Tetragonal Mg2SiGeP4 from first principles

This crystal was built from MgSiP2 (I-42d) by replacing 50% of the Si by Ge in an ordered pattern.

The geometry is from r2SCAN (VASP, 500 eV cutoff) under symmetry constraints. Single-point runs followed with G0W0@PBE (VASP). Values from PBEsol (VASP) and the machine-learned potential PET-OMat-S follow a separate relaxation.

Computing times, on virtual CPUs of a shared Intel Xeon server
Method | k-points | One run
r2SCAN (VASP) | 6×6×6 | not given
r2SCAN (GPAW) | 6×6×6 | 2.7 min on 4 CPUs
PBEsol (VASP) | 6×6×6 | not given
GLLB-SC (GPAW) | 6×6×6 | 1.9 min on 2 CPUs
PBE0@PBE (GPAW) | 3×3×3 | 78 s on 2 CPUs
G0W0@PBE (VASP) | 3×3×3 | not given
PET-OMat-S | n/a | under 1 s on 1 CPU
One run is the wall time to compute the 8-atom cell from scratch, at fixed geometry with those k-points, plus any analysis of its bands, orbitals and charges, which differs between methods.

The G0W0@PBE gap is rough, as its k-mesh is coarse. The formation energy's elemental references include orthorhombic P.

Property | r2SCAN | G0W0@PBE | PBEsol | PET-OMat-S
Band gap (eV) | 1.73 | 2.07 | 1.29 | n/a
Formation energy (eV/atom) | −0.464 | n/a | −0.355 | −0.377
Volume per atom (Å³) | 21.37 | n/a | 21.30 | 21.89
Bulk modulus (GPa) | 76 | n/a | 72 | 67
Harmonic-mean electron mass (m_e) | n/a | n/a | 0.394 | n/a
Harmonic-mean hole mass (m_e) | 0.36 | n/a | 0.34 | n/a

In r2SCAN the gap is direct; the valence edge is mainly P p. GLLB-SC in the program GPAW disagrees on the harmonic-mean electron mass, giving 0.616 m_e. The hybrid PBE0@PBE in the program GPAW disagrees on the band gap, giving 2.72 eV.

At 0 K, PBEsol finds no imaginary vibration at the zone centre.

Tetragonal, I-4 (No. 82), with a = 5.735 Å, c = 10.395 Å
Mg 2b (0, 0, 1/2), 2d (1/2, 0, 1/4)
Ge 2a (0, 0, 0)
Si 2c (0, 1/2, 1/4)
P 8g (0.214, 0.256, 0.1283)

Mg has 4 P at 2.54 Å; Si has 4 P at 2.25 Å; Ge has 4 P at 2.33 Å.